Trigonal ScTlSeTe from first principles

ScTlSeTe was derived from ErTlSeTe (R3m; itself made from TbTlSe2 by substitution) by replacing Er by Sc.

Structure relaxed by PBE in a DFT program. Also run on that structure: r2SCAN. Relaxed separately: the machine-learned potential MACE-MPA-0.

Computing times, on virtual CPUs of a shared Intel Xeon (Granite Rapids) server
Method | k-points | One run
PBE | 10×10×10 | 67 s on 2 CPUs
r2SCAN | 10×10×10 | 2.1 min on 1 CPU
MACE-MPA-0 | n/a | under 1 s on 1 CPU
One run is the wall time to compute the 4-atom cell from scratch, at fixed geometry with those k-points, plus any analysis of its bands, orbitals and charges, which differs between methods.

Spin-orbit coupling is left out of the properties listed below, though the crystal holds Te and Tl.

The crystal is trigonal, R3m (No. 160, hexagonal axes), with a = 4.120 Å, c = 23.896 Å. Its sites are Se 3a (0, 0, 0.2689); Te 3a (0, 0, 0.7338); Sc 3a (0, 0, 0.9941); Tl 3a (0, 0, 0.5032). Sc has 3 Se at 2.76 and 3 Te at 2.95 Å; Tl has 3 Se at 3.36 and 3 Te at 3.42 Å.

Band gap (eV): PBE gives 0.46, r2SCAN gives 0.74
Formation energy (eV/atom): PBE gives −1.082, MACE-MPA-0 gives −1.103
Volume per atom (Å³): PBE gives 29.27, MACE-MPA-0 gives 29.35
Bulk modulus (GPa): MACE-MPA-0 gives 34
Harmonic-mean hole mass (m_e): PBE gives 0.22

In PBE the gap is indirect; the valence edge is mainly Te p and Se p; the conduction edge is mainly Sc d.

At 0 K, MACE-MPA-0 finds no imaginary vibration in a supercell of 16 atoms.